Sr2PdAu3Ge4 (I212121)

Sr2PdAu3Ge4 was built from SrPd2Ge2 (I4/mmm) by replacing 75% of the Pd by Au in an ordered pattern, then rearranging the Au and Pd atoms into a pattern of space group I212121.

Method
We optimised the atoms and lattice with plane-wave r2SCAN in VASP, keeping the symmetry. For comparison we relaxed it with PBEsol (VASP) and the machine-learned potential PET-OMat-S.

Computing times, on virtual CPUs of a shared Intel Xeon server
Method | k-points | One run
r2SCAN (VASP) | 5×5×5 | not given
r2SCAN (GPAW) | 5×5×5 | 22 min on 8 CPUs
PBEsol (VASP) | 5×5×5 | not given
LAK (VASP) | 5×5×5 | not given
PET-OMat-S | n/a | under 1 s on 1 CPU
One run is the wall time to compute the 20-atom cell from scratch, at fixed geometry with those k-points, plus any analysis of its bands, orbitals and charges, which differs between methods.

The density of states is a broadened average over interpolated bands, and can be 20% or more from the value at the Fermi level itself. The k-mesh alone can make changes of about 3% in the density of states, so its trend here is hardly resolved.

Structure
data_Sr2PdAu3Ge4
_symmetry_space_group_name_H-M 'I212121'
_symmetry_Int_Tables_number 24
_cell_length_a 6.372
_cell_length_b 10.311
_cell_length_c 12.802
_cell_angle_alpha 90
_cell_angle_beta 90
_cell_angle_gamma 90
loop_
_atom_site_label
_atom_site_fract_x
_atom_site_fract_y
_atom_site_fract_z
Ge1 0.2544 0.1229 0.2556
Ge2 0.25 0.6241 0
Ge3 0.25 0.3784 0
Sr1 0.7529 0 0.25
Sr2 0.25 0.003 0
Au1 0 0.25 0.8696
Au2 0 0.25 0.3802
Au3 0 0.25 0.1267
Pd1 0 0.25 0.6241

Stability
At 0 K, PET-OMat-S finds no imaginary vibration in a supercell of 40 atoms. In r2SCAN another ordering, of space group Ibam, lies 4 meV/atom lower.

Properties
Formation energy (eV/atom): r2SCAN gives −0.575, PBEsol gives −0.577, PET-OMat-S gives −0.549
Volume per atom (Å³): r2SCAN gives 21.03, PBEsol gives 20.56, PET-OMat-S gives 21.71
Bulk modulus (GPa): PET-OMat-S gives 67
Density of states within 0.4 eV of E_F (states/eV per atom): r2SCAN gives 0.38, PBEsol gives 0.40

It has no band gap in r2SCAN.